Relaxed structures from a DFT study of Ta on Pb's site in Pb2ZrTiO6 (R3m)

They can include metastable forms and reference structures, such as a clean host or a free molecule. Learned potentials proposed many of the starting structures, and made any amorphous part.

A periodic cell (36 O, 11 Pb, 1 Ta, 6 Ti and 6 Zr atoms, charge +2, net moment 1 μB), relaxed in DD-RSH-CAM:
60
Lattice="5.7339 -6.621 -4.7477 -2.867 8.2762 -4.7477 5.7339 6.621 4.7477" pbc="T T T"
O 4.414 2.345 -7.297
O 1.541 2.558 -7.31
Ti 2.864 1.741 -6.395
Pb 5.928 3.273 -5.478
Pb 0.174 3.614 -5.241
O 1.481 5.578 -5.148
O 7.094 5.707 -5.055
O 4.45 5.91 -5.099
O 5.749 -1.85 -5.035
O 4.202 0.674 -5.035
O 2.988 3.158 -5.011
Zr 5.77 -0.025 -3.975
Zr 3.028 5.013 -4.004
Pb 8.533 1.73 -3.207
Pb 2.963 1.748 -3.127
Pb 6.053 6.677 -3.12
Pb 0.181 6.84 -2.94
O 2.975 -3.279 -2.665
Pb 5.417 -3.103 -2.722
O 1.523 -0.759 -2.652
O 4.287 9.006 -2.675
O 7.326 -0.817 -2.62
O 5.653 1.649 -2.612
O 1.425 4.006 -2.644
O 4.306 4.109 -2.567
O 7.127 4.094 -2.635
O 2.785 6.571 -2.599
O 8.521 6.607 -2.63
O 1.46 9.009 -2.588
O 4.382 -0.942 -2.548
Ti 8.557 -1.74 -1.666
Ti 5.801 3.342 -1.699
Ti 2.945 8.29 -1.662
Ti 2.729 -1.559 -1.64
Ti 0.026 3.48 -1.65
Pb 3.038 5.128 -0.698
Pb 8.718 5.203 -0.731
Pb 5.473 0.224 -0.62
O 0.99 1.971 -0.5
O 10.004 2.349 -0.428
O 7.253 7.457 -0.355
O 4.49 12.339 -0.41
O 4.232 2.365 -0.261
O 6.971 2.454 -0.301
O 5.589 4.817 -0.262
O 4.125 7.324 -0.316
O 1.44 7.498 -0.313
O 2.883 9.797 -0.316
O 3.024 -0.199 -0.244
O 9.058 -0.012 -0.224
Zr 2.575 1.616 0.637
Zr 5.793 6.623 0.666
Zr 2.962 11.648 0.652
Zr 8.44 1.759 0.836
Pb 5.46 3.249 1.564
O 2.907 3.333 2.054
O 5.541 8.238 2.069
O 4.339 10.785 2.128
O 4.459 5.904 2.366
Ta 5.014 7.275 3.706

A periodic cell (36 O, 12 Pb, 6 Ti and 6 Zr atoms), relaxed in DD-RSH-CAM:
60
Lattice="5.7339 -6.621 -4.7477 -2.867 8.2762 -4.7477 5.7339 6.621 4.7477" pbc="T T T"
O 4.202 2.504 -7.637
Pb 3.084 4.863 -7.169
Ti 2.862 1.64 -6.222
O 5.769 -1.648 -5.325
O 4.302 0.839 -5.322
O 2.905 3.312 -5.321
O 1.39 5.816 -5.275
O 4.293 5.804 -5.328
O 7.139 5.808 -5.293
Pb 0.015 3.329 -4.715
Pb 5.745 3.292 -4.706
Pb -2.778 8.26 -4.72
Pb 2.983 8.251 -4.734
Zr 8.593 4.968 -3.859
Zr 5.661 -0.028 -3.847
Zr 2.89 4.954 -3.849
O 7.213 -0.856 -2.882
O 5.79 1.739 -2.872
O 1.367 4.118 -2.884
O 4.419 4.092 -2.859
O 7.128 4.055 -2.873
O 2.929 6.724 -2.876
O 8.67 6.73 -2.871
O 7.232 9.022 -2.855
O 4.241 9.075 -2.902
O 4.155 -0.855 -2.839
O 1.538 9.058 -2.839
Pb 2.701 1.552 -2.413
Pb 8.368 1.675 -2.424
Pb -0.052 6.507 -2.398
Pb 5.679 6.717 -2.388
Pb 3.01 11.551 -2.39
Ti 2.927 -1.689 -1.471
Ti 8.642 -1.646 -1.467
Ti -0.037 3.279 -1.475
Ti 5.665 3.335 -1.463
Ti 2.818 8.27 -1.483
O 2.799 0.008 -0.567
O 8.526 -0.008 -0.561
O 1.415 2.499 -0.582
O 7.155 2.499 -0.578
O 5.762 4.965 -0.553
O 4.322 7.472 -0.589
O 7.201 7.456 -0.569
O 2.897 9.938 -0.579
O 4.299 12.428 -0.583
O 4.313 2.508 -0.534
O 10.06 2.499 -0.547
O 1.478 7.464 -0.54
Pb 2.744 4.927 0.019
Pb 8.448 4.985 0.019
Zr 2.93 1.625 0.884
Zr 8.652 1.671 0.882
Zr 5.631 6.618 0.899
O 2.76 3.399 1.87
O 8.501 3.429 1.889
O 4.171 5.727 1.898
O 7.207 5.81 1.853
O 5.776 8.394 1.872
O 4.419 10.759 1.876
